Relaxed structures: HBr

The crystal structure of HBr was changed from Cmc21 to wurtzite, rocksalt or Imm2. The composition was held, and the atoms and the lattice relaxed within each structure's symmetry.

HBr (Cmc21), relaxed in rev-vdW-DF2 (Quantum ESPRESSO):
{"group": "Cmc2_1", "cell": {"a": 6.339, "b": 5.225, "c": 5.378}, "sites": [["Br", "4a", 0, 0.2544, 0.4878], ["H", "4a", 0, 0.0544, 0.6822]]}

HBr (Cmc21), relaxed in LDA (GPAW):
{"group": "Cmc2_1", "cell": {"a": 5.922, "b": 4.969, "c": 5.012}, "sites": [["Br", "4a", 0, 0.2473, 0.4759], ["H", "4a", 0, 0.0284, 0.6941]]}

HBr (P63/mmc), unstable to distortion according to a learned potential, relaxed in r2SCAN+D3(BJ) (VASP):
{"group": "P6_3/mmc", "cell": {"a": 3.359, "c": 7.14}, "sites": [["Br", "2c", "1/3", "2/3", 0.25], ["H", "2d", "1/3", "2/3", 0.75]]}

HBr (P63/mmc), unstable to distortion according to a learned potential, relaxed in rev-vdW-DF2 (Quantum ESPRESSO):
{"group": "P6_3/mmc", "cell": {"a": 3.39, "c": 7.11}, "sites": [["Br", "2c", "1/3", "2/3", 0.25], ["H", "2d", "1/3", "2/3", 0.75]]}

HBr (P63/mmc), unstable to distortion according to a learned potential, relaxed in LDA (CP2K):
{"group": "P6_3/mmc", "cell": {"a": 3.341, "c": 6.827}, "sites": [["Br", "2c", "1/3", "2/3", 0.25], ["H", "2d", "1/3", "2/3", 0.75]]}

HBr (Fm-3m), unstable to distortion according to a learned potential, relaxed in r2SCAN+D3(BJ) (VASP):
{"group": "Fm-3m", "cell": {"a": 4.84}, "sites": [["Br", "4b", 0, 0, 0.5], ["H", "4a", 0, 0, 0]]}

HBr (Fm-3m), unstable to distortion according to a learned potential, relaxed in rev-vdW-DF2 (Quantum ESPRESSO):
{"group": "Fm-3m", "cell": {"a": 4.855}, "sites": [["Br", "4b", 0, 0, 0.5], ["H", "4a", 0, 0, 0]]}

HBr (Fm-3m), unstable to distortion according to a learned potential, relaxed in LDA (CP2K):
{"group": "Fm-3m", "cell": {"a": 4.744}, "sites": [["Br", "4b", 0, 0, 0.5], ["H", "4a", 0, 0, 0]]}

HBr (I4mm), unstable to distortion according to a learned potential, relaxed in rev-vdW-DF2 (Quantum ESPRESSO):
{"group": "I4mm", "cell": {"a": 4.147, "c": 5.6}, "sites": [["Br", "2a", 0, 0, 0.9631], ["H", "2a", 0, 0, 0.7049]]}

HBr (I4mm), unstable to distortion according to a learned potential, relaxed in LDA (GPAW):
{"group": "I4mm", "cell": {"a": 3.834, "c": 5.311}, "sites": [["Br", "2a", 0, 0, 0.9708], ["H", "2a", 0, 0, 0.6972]]}
